Relaxed structures: NbMoS2Se2

One point defect at a time was put into NbMoS2Se2: Se vacancy; S-on-Mo antisite. The perfect cell has 24 atoms. Its lattice was held, and the atoms relaxed.

A neutral Se vacancy in NbMoS2Se2 (P-6m2), 24-atom cell, relaxed in r2SCAN+D3(BJ) (VASP) (doubtful: the cells may differ in a second way, such as a distortion that only some of them made, so their differences needn't come from the stated change):
{"group": "P3m1", "cell": {"a": 6.638, "c": 12.521}, "sites": [["Mo", "1c", "2/3", "1/3", 0.0003], ["Mo", "3d", 0.1633, 0.3266, 0.0016], ["Nb", "1a", 0, 0, 0.4986], ["Nb", "3d", 0.0097, 0.5049, 0.4989], ["S", "1c", "2/3", "1/3", 0.3773], ["S", "1c", "2/3", "1/3", 0.6199], ["S", "3d", 0.1654, 0.3309, 0.6238], ["S", "3d", 0.1656, 0.3312, 0.3736], ["Se", "1a", 0, 0, 0.8698], ["Se", "3d", 0.0066, 0.5033, 0.87], ["Se", "3d", 0.5009, 0.0019, 0.1323]]}

A neutral Se vacancy in NbMoS2Se2 (P-6m2), 24-atom cell, relaxed in rev-vdW-DF2 (VASP):
{"group": "P3m1", "cell": {"a": 6.626, "c": 12.489}, "sites": [["Mo", "1c", "2/3", "1/3", 0.9998], ["Mo", "3d", 0.1627, 0.3254, 0.0012], ["Nb", "1a", 0, 0, 0.4988], ["Nb", "3d", 0.0009, 0.5004, 0.4995], ["S", "1c", "2/3", "1/3", 0.3736], ["S", "1c", "2/3", "1/3", 0.6249], ["S", "3d", 0.1664, 0.3329, 0.625], ["S", "3d", 0.1668, 0.3337, 0.3735], ["Se", "1a", 0, 0, 0.8664], ["Se", "3d", 0.0067, 0.5033, 0.8678], ["Se", "3d", 0.5008, 0.0016, 0.1339]]}
